Crystal record: LuTaO4 (P1)

LuTaO4 was derived from YTaO4 (Pc; itself made from ZrO2 by substitution) by replacing Y by Lu, then rearranging the Lu and Ta atoms into a pattern of space group P1.

How was it computed?
Structure relaxed by PBE in a DFT program. Also run on that structure: the hybrid HSEsol.

Computing times, on virtual CPUs of a shared Intel Xeon (Granite Rapids) server
Method | k-points | One run
PBE | 4×4×4 | 4.8 min on 2 CPUs
r2SCAN | 4×4×4 | 4.8 min on 6 CPUs
HSEsol | 2×2×2 | 2.6 min on 6 CPUs
One run is the wall time to compute the 24-atom cell from scratch, at fixed geometry with those k-points, plus any analysis of its bands, orbitals and charges, which differs between methods.

Where are the atoms?
Triclinic, P1 (No. 1), with a = 7.258 Å, b = 7.261 Å, c = 7.680 Å, α = 116.1°, β = 115.4°, γ = 94.3°
O (0.476, 0.563, 0.079), (0.005, 0.112, 0.119), (0.142, 0.706, 0.865), (0.651, 0.202, 0.890), (0.228, 0.149, 0.863), (0.747, 0.695, 0.895), (0.863, 0.268, 0.627), (0.341, 0.760, 0.623), (0.609, 0.015, 0.094), (0.111, 0.512, 0.111), (0.445, 0.405, 0.390), (0.984, 0.876, 0.409), (0.426, 0.008, 0.397), (0.942, 0.511, 0.399), (0.797, 0.851, 0.639), (0.249, 0.354, 0.602)
Lu (0.590, 0.339, 0.680), (0.659, 0.907, 0.324), (0.590, 0.339, 0.178), (0.095, 0.846, 0.180)
Ta (0.073, 0.839, 0.663), (0.159, 0.412, 0.316), (0.168, 0.417, 0.820), (0.649, 0.914, 0.836)

What does the calculation predict?
Method | Band gap (eV) | Formation energy (eV/atom) | Volume per atom (Å³)
PBE | 3.22 | −3.144 | 12.92
HSEsol | 4.72 | n/a | n/a

In PBE the gap is indirect; the valence edge is mainly O p; the conduction edge is mainly Ta d.

What has been measured?
A sample of this composition has been made, with a cell that fits P2/c (Dias et al., 2016).

What is known of its stability?
At 0 K, the machine-learned potential MACE-MPA-0 finds no imaginary vibration at the zone centre. In PBE another ordering, of space group P2/c, lies 69 meV/atom lower.